Relaxed structures: Sr2Zn3Ga5

One point defect at a time was put into Sr2Zn3Ga5: Ga vacancy (site 4 of 4); H interstitial. The perfect cell has 30 atoms. Its lattice was held, and the atoms relaxed.

Sr2Zn3Ga5 (P-4m2), relaxed in r2SCAN:
{"group": "P-4m2", "cell": {"a": 4.341, "c": 10.819}, "sites": [["Ga", "1b", 0.5, 0.5, 0], ["Ga", "1c", 0.5, 0.5, 0.5], ["Ga", "1d", 0, 0, 0.5], ["Ga", "2g", 0, 0.5, 0.3614], ["Sr", "2g", 0, 0.5, 0.7517], ["Zn", "1a", 0, 0, 0], ["Zn", "2g", 0, 0.5, 0.128]]}

Sr2Zn3Ga5 (P-4m2), relaxed in PBEsol:
{"group": "P-4m2", "cell": {"a": 4.307, "c": 10.74}, "sites": [["Ga", "1b", 0.5, 0.5, 0], ["Ga", "1c", 0.5, 0.5, 0.5], ["Ga", "1d", 0, 0, 0.5], ["Ga", "2g", 0, 0.5, 0.3602], ["Sr", "2g", 0, 0.5, 0.7516], ["Zn", "1a", 0, 0, 0], ["Zn", "2g", 0, 0.5, 0.128]]}

A neutral Ga vacancy (site 4 of 4) in Sr2Zn3Ga5 (P-4m2), 30-atom cell, relaxed in r2SCAN:
29
Lattice="4.3409 4.3409 0 -8.6818 4.3409 0 0 0 10.8192" pbc="T T T"
Zn 0 4.513 0.001
Zn -4.341 8.51 0.001
Zn -6.514 4.342 1.37
Zn -2.168 4.34 1.37
Zn 2.17 4.341 1.374
Sr 0 2.17 2.608
Sr -4.358 2.182 2.733
Sr -4.324 6.5 2.733
Ga -2.139 4.306 3.91
Ga 2.17 4.341 3.937
Ga -6.543 4.376 3.91
Ga -4.341 4.341 5.361
Ga -2.17 6.511 5.362
Ga -0.002 0.165 5.47
Ga -2.001 2.17 5.482
Ga 2.001 2.171 5.482
Ga 0.002 4.176 5.47
Ga 0.045 6.47 6.821
Ga -4.386 6.552 6.821
Sr -2.148 4.322 8.081
Sr 2.17 4.341 8.141
Sr -6.533 4.36 8.081
Zn -4.393 2.224 9.319
Zn -4.289 6.458 9.319
Zn 0 2.17 9.821
Ga -2.334 2.177 10.81
Zn -4.341 4.341 10.795
Ga -6.348 6.505 10.81
Ga -2.17 6.511 10.801

A neutral Ga vacancy (site 4 of 4) in Sr2Zn3Ga5 (P-4m2), 30-atom cell, relaxed in PBEsol:
29
Lattice="4.3067 4.3067 0 -8.6134 4.3067 0 0 0 10.74" pbc="T T T"
Zn -6.462 4.308 1.371
Zn -2.151 4.306 1.371
Zn 2.153 4.307 1.357
Sr 0 2.153 2.586
Sr -4.323 2.163 2.71
Sr -4.29 6.45 2.71
Ga -6.493 4.345 3.879
Ga -2.12 4.268 3.879
Ga 2.153 4.307 3.891
Ga -4.307 4.307 5.327
Ga -2.153 6.46 5.328
Ga -0.008 0.176 5.446
Ga 0.008 4.131 5.446
Ga -1.972 2.147 5.457
Ga 1.972 2.16 5.457
Ga 0.047 6.416 6.781
Ga -4.354 6.504 6.781
Sr -6.476 4.319 8.023
Sr -2.138 4.294 8.023
Sr 2.153 4.307 8.092
Zn -4.355 2.202 9.261
Zn -4.258 6.411 9.261
Zn 0 2.153 9.644
Ga -2.289 2.167 10.727
Zn -4.307 4.307 10.724
Zn -0.009 4.445 10.735
Ga -6.324 6.446 10.727
Ga -2.153 6.46 10.73
Zn -4.298 8.475 10.735

A neutral H interstitial in Sr2Zn3Ga5 (P-4m2), 30-atom cell, relaxed in r2SCAN:
31
Lattice="4.3409 4.3409 0 -8.6818 4.3409 0 0 0 10.8192" pbc="T T T"
Zn -4.418 8.548 0.072
Zn -6.558 4.361 1.323
Zn 2.085 4.379 1.343
Zn -2.251 4.357 1.384
Sr -0.066 2.173 2.624
Sr -4.406 6.508 2.646
Sr -0.076 6.506 2.682
Ga -6.588 4.345 3.858
Ga -2.245 4.342 3.884
Ga 2.116 4.347 3.86
Ga -0.058 4.334 5.347
Ga -2.238 2.163 5.364
Ga 2.105 2.169 5.355
Ga -4.422 4.334 5.365
Ga 4.274 4.333 5.377
Ga -2.249 6.518 5.369
Ga -0.062 2.187 6.839
Ga -0.072 6.492 6.849
Ga -4.418 6.487 6.864
Sr -6.6 4.323 8.106
Sr -2.235 4.316 8.063
Sr 2.113 4.329 8.107
H -0.07 0.361 9.246
Zn -0.072 2.178 9.396
Zn -4.406 6.369 9.395
Zn -0.076 6.479 9.353
Ga -2.281 2.221 10.795
Ga 2.124 2.212 10.799
Zn -4.378 4.232 10.798
Zn -0.096 4.349 10.805
Ga -2.225 6.488 10.785

A neutral H interstitial in Sr2Zn3Ga5 (P-4m2), 30-atom cell, relaxed in PBEsol:
31
Lattice="4.3067 4.3067 0 -8.6134 4.3067 0 0 0 10.74" pbc="T T T"
Zn -4.381 8.515 0.077
Zn -6.503 4.322 1.323
Zn 2.063 4.335 1.337
Zn -2.23 4.318 1.37
Sr -0.069 2.152 2.613
Sr -4.372 6.457 2.626
Sr -0.074 6.453 2.661
Ga -6.536 4.305 3.823
Ga -2.228 4.302 3.843
Ga 2.096 4.306 3.824
Ga -2.221 2.143 5.327
Ga 2.09 2.149 5.32
Ga -4.386 4.304 5.328
Ga -0.061 4.304 5.311
Ga 4.239 4.301 5.337
Ga -2.229 6.462 5.33
Ga -0.063 2.169 6.804
Ga -4.38 6.446 6.827
Ga -0.071 6.446 6.815
Sr -6.536 4.293 8.04
Sr -2.219 4.286 8.009
Sr 2.087 4.294 8.042
H -0.07 0.318 9.137
Zn -0.073 2.156 9.324
Zn -4.371 6.351 9.328
Zn -0.074 6.43 9.292
Ga -2.254 2.192 10.714
Ga 2.099 2.183 10.72
Zn -4.348 4.219 10.718
Zn -0.092 4.309 10.721
Ga -2.208 6.44 10.707
